Computed properties of Y3ScGa2N6 (Pmmm)

Y3ScGa2N6 was modelled from Sc2InN3 (Pmmm; itself made from ScN by substitution) by replacing 75% of the Sc by Y in an ordered pattern, then replacing In by Ga.

Method
VASP relaxed the cell in r2SCAN, with PBE PAW potentials (N, Sc_sv, Ga_d, Y_sv), a 520 eV cutoff, Gaussian smearing of 0.1 eV. A copy was also relaxed with PBEsol (VASP) and the machine-learned potential PET-MAD-S 1.6.

Computing times, on virtual CPUs of a shared Intel Xeon server
Method | k-points | One run
r2SCAN (VASP) | 9×7×3 | 4.9 min on 2 CPUs
PBEsol (VASP) | 9×7×3 | 4 min on 1 CPU
LAK (VASP) | 9×7×3 | 6.3 min on 2 CPUs
PET-MAD-S 1.6 | n/a | under 1 s on 1 CPU
One run is the wall time to compute the 12-atom cell from scratch, at fixed geometry with those k-points, plus any analysis of its bands, orbitals and charges, which differs between methods.

A machine-learned potential finds that this structure, once disturbed, distorts and gains at least 109 meV per atom. The density of states is a broadened average over interpolated bands, and can be 20% or more from the value at the Fermi level itself.

Structure
The crystal is orthorhombic (Pmmm). Its primitive cell in POSCAR format:
Y3ScGa2N6
1.0
-3.318 0 0
0 -4.6618 0
0 0 9.9029
N Sc Y Ga
6 1 3 2
Direct
0 0.5 0
0.5 0 0.168
0 0.5 0.3339
0.5 0 0.5
0 0.5 0.6661
0.5 0 0.832
0 0 0
0.5 0.5 0.1703
0.5 0.5 0.5
0.5 0.5 0.8297
0 0 0.3317
0 0 0.6683

Properties
Property | Method and value
Band gap (eV) | r2SCAN gives 0.24, PBEsol gives 0.00
Formation energy (eV/atom) | r2SCAN gives −1.236, PBEsol gives −1.156, PET-MAD-S 1.6 gives −1.251
Volume per atom (Å³) | r2SCAN gives 12.76, PBEsol gives 12.55, PET-MAD-S 1.6 gives 12.76
Density of states within 0.4 eV of E_F (states/eV per atom) | PBEsol gives 0.09

The r2SCAN gap is so narrow that the bands may be crossed or inverted.

Stability
At 0 K, PET-MAD-S 1.6 finds it unstable, with imaginary vibration at the zone centre (down to 246i cm⁻¹).